Cubic HgAg6Cl8 from first principles

This crystal was built from MgAg6Cl8 (Fm-3m; itself made from Na6MgCl8 by substitution) by replacing Mg by Hg.

Method
VASP relaxed the cell in PBEsol, with PBE PAW potentials (Cl, Ag, Hg), a 450 eV cutoff, Gaussian smearing of 0.02 eV. That geometry also served for the hybrid HSE06@PBE (GPAW) and revTPSS (VASP). A copy was also relaxed with the machine-learned potential PET-OMat-S.

Computing times, on virtual CPUs of a shared server
Method | k-points | One run
PBEsol (VASP) | 4×4×4 | not given
revTPSS (VASP) | 4×4×4 | not given
HSE06@PBE (GPAW) | 2×2×2 | 2 min on 4 CPUs
PET-OMat-S | n/a | under 1 s on 1 CPU
One run is the wall time to compute the 15-atom cell from scratch, at fixed geometry with those k-points, plus any analysis of its bands, orbitals and charges, which differs between methods.

Spin-orbit coupling is left out of the properties listed below, though the crystal holds Hg.

Structure
The crystal is cubic, Fm-3m (No. 225), with a = 10.895 Å. Its sites are Hg 4a (0, 0, 0); Cl 8c (1/4, 1/4, 1/4), 24e (0, 0, 0.2451); Ag 24d (0, 1/4, 1/4). Ag has 6 Cl at 2.72 Å; Hg has 6 Cl at 2.67 Å.

Properties
Property | Method and value
Band gap (eV) | PBEsol gives 0.76, HSE06@PBE gives 2.34, revTPSS gives 0.94
Formation energy (eV/atom) | PBEsol gives −0.460, PET-OMat-S gives −0.605
Volume per atom (Å³) | PBEsol gives 21.55, PET-OMat-S gives 23.57
Bulk modulus (GPa) | PET-OMat-S gives 35
Harmonic-mean electron mass (m_e) | PBEsol gives 0.288
Harmonic-mean hole mass (m_e) | PBEsol gives 0.68

In PBEsol the gap is direct; the valence edge is mainly Ag d and Cl p; the conduction edge is mainly Ag s and Cl s. The tight-binding model GFN1-xTB disagrees on the harmonic-mean electron mass, giving 0.698 m_e.

Stability
At 0 K, PET-OMat-S finds no imaginary vibration at the zone centre.